Relaxed structures: Sc2MnRh3

Films of Sc2MnRh3 with (100) faces were cut to different thicknesses. Each has the bulk's composition, and bare surfaces. Indices refer to the conventional cell of the ordered crystal (Cmmm). On the cubic axes of the simpler crystal in which Sc and Mn aren't told apart, (100) is of the type {110}. The in-plane lattice was held at the bulk's, and all atoms relaxed.

Sc2MnRh3 (Cmmm), spin-polarized, relaxed in r2SCAN:
{"group": "Cmmm", "cell": {"a": 4.415, "b": 13.287, "c": 3.2}, "sites": [["Mn", "2a", 0, 0, 0], ["Rh", "2c", 0, 0.5, 0.5], ["Rh", "4j", 0, 0.1653, 0.5], ["Sc", "4i", 0, 0.3382, 0]]}

Sc2MnRh3 (Cmmm), spin-polarized, relaxed in r2SCAN+rVV10:
{"group": "Cmmm", "cell": {"a": 4.399, "b": 13.238, "c": 3.188}, "sites": [["Mn", "2a", 0, 0, 0], ["Rh", "2c", 0, 0.5, 0.5], ["Rh", "4j", 0, 0.1652, 0.5], ["Sc", "4i", 0, 0.3382, 0]]}

The (100) surface of Sc2MnRh3 (Cmmm), 4.4 Å film, spin-polarized, relaxed in r2SCAN:
12
Lattice="13.2865 0 0 0 3.1998 0 0 0 15.1809" pbc="T T F"
Sc 2.197 0 6.418
Mn 6.643 0 6.442
Sc 11.089 0 6.418
Rh 0 1.6 6.653
Rh 4.431 1.6 6.667
Rh 8.855 1.6 6.667
Rh 2.212 1.6 8.514
Rh 6.643 1.6 8.528
Rh 11.075 1.6 8.514
Mn 0 0 8.739
Sc 4.446 0 8.763
Sc 8.841 0 8.763

The (100) surface of Sc2MnRh3 (Cmmm), 4.4 Å film, spin-polarized, relaxed in PBEsol:
12
Lattice="13.1437 0 0 0 3.1791 0 0 0 15.1809" pbc="T T F"
Sc 2.206 0 6.377
Sc 10.938 0 6.377
Mn 6.572 0 6.566
Rh 0 1.59 6.585
Rh 4.425 1.59 6.726
Rh 8.718 1.59 6.726
Rh 2.147 1.59 8.455
Rh 10.997 1.59 8.455
Mn 0 0 8.615
Rh 6.572 1.59 8.596
Sc 4.366 0 8.804
Sc 8.778 0 8.804

The (100) surface of Sc2MnRh3 (Cmmm), 4.4 Å film, spin-polarized, relaxed in r2SCAN+rVV10:
12
Lattice="13.2374 0 0 0 3.1883 0 0 0 15.1809" pbc="T T F"
Sc 2.191 0 6.409
Mn 6.619 0 6.437
Sc 11.046 0 6.409
Rh 0 1.594 6.657
Rh 4.416 1.594 6.671
Rh 8.822 1.594 6.671
Rh 2.203 1.594 8.51
Rh 6.619 1.594 8.523
Rh 11.034 1.594 8.51
Mn 0 0 8.744
Sc 4.428 0 8.772
Sc 8.81 0 8.772

The (100) surface of Sc2MnRh3 (Cmmm), 6.5 Å film, spin-polarized, relaxed in r2SCAN:
18
Lattice="13.2865 0 0 0 3.1998 0 0 0 17.3618" pbc="T T F"
Sc 2.172 0 6.417
Sc 11.115 0 6.417
Mn 6.643 0 6.476
Rh 0 1.6 6.63
Rh 4.362 1.6 6.579
Rh 8.925 1.6 6.579
Mn 0 0 8.681
Sc 4.461 0 8.681
Sc 8.825 0 8.681
Rh 2.169 1.6 8.681
Rh 6.643 1.6 8.681
Rh 11.117 1.6 8.681
Rh 0 1.6 10.732
Rh 4.362 1.6 10.782
Rh 8.925 1.6 10.782
Sc 2.172 0 10.945
Mn 6.643 0 10.886
Sc 11.115 0 10.945

The (100) surface of Sc2MnRh3 (Cmmm), 6.5 Å film, spin-polarized, relaxed in PBEsol:
18
Lattice="13.1437 0 0 0 3.1791 0 0 0 17.3618" pbc="T T F"
Sc 2.168 0 6.42
Sc 10.975 0 6.42
Mn 6.572 0 6.507
Rh 4.354 1.59 6.599
Rh 8.79 1.59 6.599
Rh 0 1.59 6.698
Mn 0 0 8.681
Sc 4.415 0 8.681
Sc 8.729 0 8.681
Rh 2.14 1.59 8.681
Rh 6.572 1.59 8.681
Rh 11.004 1.59 8.681
Rh 0 1.59 10.664
Rh 4.354 1.59 10.763
Rh 8.79 1.59 10.763
Sc 2.168 0 10.941
Mn 6.572 0 10.854
Sc 10.975 0 10.941

The (100) surface of Sc2MnRh3 (Cmmm), 6.5 Å film, spin-polarized, relaxed in r2SCAN+rVV10:
18
Lattice="13.2374 0 0 0 3.1883 0 0 0 17.3618" pbc="T T F"
Sc 2.167 0 6.414
Sc 11.071 0 6.414
Mn 6.619 0 6.476
Rh 0 1.594 6.64
Rh 4.351 1.594 6.583
Rh 8.886 1.594 6.583
Mn 0 0 8.681
Sc 4.445 0 8.681
Sc 8.793 0 8.681
Rh 2.162 1.594 8.681
Rh 6.619 1.594 8.681
Rh 11.075 1.594 8.681
Rh 0 1.594 10.722
Rh 4.351 1.594 10.779
Rh 8.886 1.594 10.779
Sc 2.167 0 10.948
Mn 6.619 0 10.886
Sc 11.071 0 10.948

The (100) surface of Sc2MnRh3 (Cmmm), 8.7 Å film, spin-polarized, relaxed in r2SCAN:
24
Lattice="13.2865 0 0 0 3.1998 0 0 0 19.5427" pbc="T T F"
Sc 2.165 0 6.403
Sc 11.121 0 6.403
Mn 6.643 0 6.46
Rh 0 1.6 6.611
Rh 4.387 1.6 6.597
Rh 8.9 1.6 6.597
Rh 2.178 1.6 8.625
Rh 11.108 1.6 8.625
Mn 0 0 8.685
Sc 4.475 0 8.672
Sc 8.811 0 8.672
Rh 6.643 1.6 8.666
Sc 2.168 0 10.871
Mn 6.643 0 10.858
Sc 11.119 0 10.871
Rh 0 1.6 10.877
Rh 4.465 1.6 10.918
Rh 8.822 1.6 10.918
Rh 2.256 1.6 12.945
Rh 6.643 1.6 12.932
Rh 11.03 1.6 12.945
Mn 0 0 13.083
Sc 4.478 0 13.14
Sc 8.809 0 13.14

The (100) surface of Sc2MnRh3 (Cmmm), 8.7 Å film, spin-polarized, relaxed in PBEsol:
24
Lattice="13.1437 0 0 0 3.1791 0 0 0 19.5427" pbc="T T F"
Sc 2.179 0 6.402
Sc 10.965 0 6.402
Mn 6.572 0 6.539
Rh 4.39 1.59 6.648
Rh 8.754 1.59 6.648
Rh 0 1.59 6.673
Rh 2.146 1.59 8.615
Rh 10.998 1.59 8.615
Mn 0 0 8.661
Sc 4.428 0 8.704
Sc 8.716 0 8.704
Rh 6.572 1.59 8.732
Sc 2.144 0 10.838
Sc 10.999 0 10.838
Rh 0 1.59 10.81
Mn 6.572 0 10.881
Rh 4.426 1.59 10.928
Rh 8.718 1.59 10.928
Rh 2.182 1.59 12.894
Rh 6.572 1.59 12.869
Rh 10.962 1.59 12.894
Mn 0 0 13.003
Sc 4.393 0 13.141
Sc 8.75 0 13.141

The (100) surface of Sc2MnRh3 (Cmmm), 8.7 Å film, spin-polarized, relaxed in r2SCAN+rVV10:
24
Lattice="13.2374 0 0 0 3.1883 0 0 0 19.5427" pbc="T T F"
Sc 2.161 0 6.4
Sc 11.076 0 6.4
Mn 6.619 0 6.464
Rh 0 1.594 6.622
Rh 4.375 1.594 6.604
Rh 8.862 1.594 6.604
Rh 2.17 1.594 8.628
Rh 11.067 1.594 8.628
Mn 0 0 8.687
Sc 4.458 0 8.678
Sc 8.779 0 8.678
Rh 6.619 1.594 8.672
Sc 2.161 0 10.865
Mn 6.619 0 10.855
Sc 11.077 0 10.865
Rh 0 1.594 10.871
Rh 4.448 1.594 10.915
Rh 8.789 1.594 10.915
Rh 2.243 1.594 12.939
Rh 6.619 1.594 12.921
Rh 10.994 1.594 12.939
Mn 0 0 13.079
Sc 4.457 0 13.143
Sc 8.78 0 13.143
